Crystal record: ScAlGa6O12 (P1)

ScAlGa6O12 was derived from InGa3O6 (Cm; itself made from Ga2O3 by substitution) by replacing In by Sc, then replacing 50% of the Sc by Al in an ordered pattern.

How was it computed?
The DFT code relaxed the cell in PBE, with the DFT code's soft PAW datasets, plane waves to 420 eV, Gaussian smearing of 0.02 eV. That geometry also served for the hybrid HSE03.

Computing times, on virtual CPUs of a shared Intel Xeon (Granite Rapids) server
Method | k-points | One run
PBE | 4×4×3 | 2.8 min on 1 CPU
r2SCAN | 4×4×3 | 2.2 min on 1 CPU
HSE03 | 2×2×2 | 4.2 min on 1 CPU
One run is the wall time to compute the 20-atom cell from scratch, at fixed geometry with those k-points, plus any analysis of its bands, orbitals and charges, which differs between methods.

Where are the atoms?
The crystal is triclinic (P1). Its primitive cell in fractional coordinates:
a, b, c = 6.387, 6.21, 6.717 Å; α, β, γ = 117.66°, 108.93°, 75.9°
O 0.0054 0.1389 0.7475
O 0.0105 0.6016 0.7432
O 0.9926 0.8795 0.2584
O 0.9893 0.3832 0.2568
O 0.6586 0.8055 0.4373
O 0.6525 0.3017 0.4337
O 0.3446 0.2 0.5821
O 0.3541 0.6857 0.5469
O 0.3272 0.9825 0.1273
O 0.3196 0.4682 0.0954
O 0.6819 0.0204 0.8899
O 0.6604 0.5348 0.8896
Ga 0.6777 0.1772 0.6886
Ga 0.6883 0.665 0.6801
Ga 0.3208 0.8253 0.316
Ga 0.3179 0.3323 0.3108
Ga 0.8161 0.6479 0.2003
Ga 0.8215 0.1469 0.2069
Al 0.1782 0.3511 0.7947
Sc 0.1826 0.8522 0.7945

What does the calculation predict?
Band gap (eV): PBE gives 2.51, HSE03 gives 4.00
Formation energy (eV/atom): PBE gives −2.133
Volume per atom (Å³): PBE gives 11.09
Bulk modulus (GPa): PBE gives 149

In PBE the gap is indirect; the valence edge is mainly O p; the conduction edge is mainly Ga s and O s. The tight-binding model GFN1-xTB has no result, as it relaxes the crystal to another structure.

What is known of its stability?
At 0 K, PBE finds no imaginary vibration at the zone centre.